Relaxed structures: Mg2Zn3S5

The amount of Br in Mg2Zn3S5 was varied, by putting it in place of one S atom (site 5 of 5) in cells of 30 and 10 atoms. In each cell the atoms and the lattice relaxed.

Br substituting for S (site 5 of 5) in Mg2Zn3S5 (R3m), 6.67% Br, relaxed in r2SCAN:
30
Lattice="-5.924 -3.4202 0.0009 -5.9239 3.4199 0.0005 -1.9728 -1.139 -15.9525" pbc="T T T"
Br -9.874 -1.141 -13.519
S -5.923 -1.14 -13.495
S -1.974 -1.14 -13.496
Zn -6.163 -3.281 -12.602
Zn -3.948 -0.276 -12.602
Zn -7.661 0.137 -12.606
S -11.844 0 -10.312
S -7.899 0 -10.317
S -3.947 0.003 -10.313
Zn -7.89 -2.281 -9.575
Zn -3.946 -2.272 -9.576
Zn -5.931 1.136 -9.576
S -7.898 -2.273 -7.236
S -9.867 1.137 -7.236
S -5.924 1.14 -7.236
Mg -5.923 -3.418 -6.413
Mg -7.895 0.002 -6.39
Mg -3.947 0 -6.414
S -5.924 -3.42 -3.952
S -3.949 0 -3.953
S -7.898 0 -3.922
Zn -9.885 -1.147 -3.24
Zn -5.912 -1.147 -3.239
Zn -1.975 -1.126 -3.24
S -9.896 -1.154 -0.871
S -5.901 -1.153 -0.871
S -1.975 -1.114 -0.872
Mg -7.899 0 -0.233
Mg -5.924 -3.42 -0.033
Mg -3.949 0 -0.033

Br substituting for S (site 5 of 5) in Mg2Zn3S5 (R3m), 6.67% Br, relaxed in PBEsol:
30
Lattice="-5.8909 -3.4011 0.0016 -5.8907 3.4007 0.0008 -1.9603 -1.1318 -15.8976" pbc="T T T"
Br -9.818 -1.134 -13.452
S -5.889 -1.133 -13.434
S -1.962 -1.133 -13.435
Zn -6.116 -3.269 -12.554
Zn -3.925 -0.261 -12.555
Zn -7.629 0.13 -12.56
S -11.776 -0.001 -10.274
S -7.855 -0.001 -10.28
S -3.924 0.005 -10.275
Zn -7.844 -2.268 -9.55
Zn -3.923 -2.258 -9.551
Zn -5.898 1.129 -9.551
S -7.853 -2.259 -7.227
S -9.81 1.13 -7.227
S -5.891 1.134 -7.228
Mg -5.889 -3.398 -6.39
Mg -7.85 0.002 -6.363
Mg -3.924 0 -6.391
S -5.891 -3.401 -3.932
S -7.854 0 -3.898
S -3.927 0 -3.933
Zn -9.83 -1.141 -3.229
Zn -5.878 -1.141 -3.229
Zn -1.963 -1.119 -3.23
S -9.844 -1.149 -0.879
S -5.865 -1.149 -0.879
S -1.964 -1.103 -0.879
Mg -7.855 0 -0.229
Mg -5.891 -3.401 -0.021
Mg -3.927 0 -0.022

Br substituting for S (site 5 of 5) in Mg2Zn3S5 (R3m), 20% Br, relaxed in r2SCAN:
10
Lattice="-3.9205 0 0.0005 -1.9603 -3.3953 0.0005 -0.0019 -2.2646 17.0739" pbc="T T T"
Br -1.96 -3.395 2.151
Zn -3.921 -2.264 3.95
S -3.923 -2.265 6.403
Zn -1.962 -1.133 7.13
S -3.922 -4.528 9.479
Mg -3.922 -2.264 10.299
S -3.922 -2.264 12.769
Zn -1.961 -3.396 13.497
S -1.961 -3.396 15.844
Mg -3.921 -2.264 16.659

Br substituting for S (site 5 of 5) in Mg2Zn3S5 (R3m), 20% Br, relaxed in PBEsol:
10
Lattice="-3.9071 0 0.0006 -1.9536 -3.3836 0.0006 -0.0024 -2.2571 16.9101" pbc="T T T"
Br -1.954 -3.384 2.194
Zn -3.908 -2.256 3.895
S -3.91 -2.257 6.314
Zn -1.956 -1.129 7.03
S -3.909 -4.513 9.363
Mg -3.909 -2.257 10.19
S -3.908 -2.257 12.658
Zn -1.955 -3.384 13.368
S -1.954 -3.384 15.704
Mg -3.908 -2.256 16.523
